RbAu2PTe4 (I222)

RbAu2PTe4 was modelled from RbAu2PSe4 (I222) by replacing Se by Te.

How was it computed?
HSE06: hybrid DFT (our DFT code), gave the structure
r2SCAN: meta-GGA DFT (our DFT code), relaxed for itself
HISS+SOC: hybrid DFT (our DFT code), relaxed for itself

Computing times, on virtual CPUs of a shared AMD EPYC server
Method | k-points | One run
HSE06 (our DFT code) | 5×5×5 | 54 s on 6 CPUs
r2SCAN (our DFT code) | 5×5×5 | 1.7 min on 1 CPU
r2SCAN+rVV10 (VASP) | 5×5×5 | not given
r2SCAN-L (VASP) | 5×5×5 | not given
HISS+SOC (our DFT code) | 3×3×3 | 3 min on 6 CPUs
One run is the wall time to compute the 8-atom cell from scratch, at fixed geometry with those k-points, plus any analysis of its bands, orbitals and charges, which differs between methods. Semilocal runs correct the energies, forces and stresses of HISS+SOC (our DFT code) for a coarse k-mesh, and a single run's time leaves them out.

A machine-learned potential finds that this structure, once disturbed, distorts and gains at least 12 meV per atom. The formation energy's elemental references include orthorhombic P. HISS is a doubly range-separated hybrid on PBE, with exact exchange only at middle range.

What does the calculation predict?
Band gap (eV): HSE06 gives 1.31, r2SCAN gives 0.63, HISS+SOC gives 1.40
Formation energy (eV/atom): HSE06 gives −0.281, r2SCAN gives −0.270
Volume per atom (Å³): HSE06 gives 36.74, r2SCAN gives 35.72, HISS+SOC gives 36.11
Harmonic-mean electron mass (m_e): r2SCAN gives 0.657, HISS+SOC gives 0.693
Harmonic-mean hole mass (m_e): r2SCAN gives 0.66, HISS+SOC gives 0.60
Highest TO phonon at Γ (cm⁻¹): HSE06 gives 373, r2SCAN gives 350, HISS+SOC gives 385

Local-orbital rev-vdW-DF2 in the program CP2K disagrees on the band gap, giving 0.00 eV. WC in the program GPAW disagrees on the band gap, giving 0.00 eV.

What is known of its stability?
At 0 K, HSE06 finds no imaginary vibration at the zone centre, though PBEsol in our DFT code finds a vibration that is very soft or unstable.

Where are the atoms?
Orthorhombic, I222 (No. 23), with a = 6.926 Å, b = 8.934 Å, c = 9.502 Å
P 2c (0, 0, 1/2)
Te 8k (0.195, 0.168, 0.349)
Rb 2a (0, 0, 0)
Au 4j (0, 1/2, 0.163)

Rb has 8 Te at 3.88 to 3.92 Å.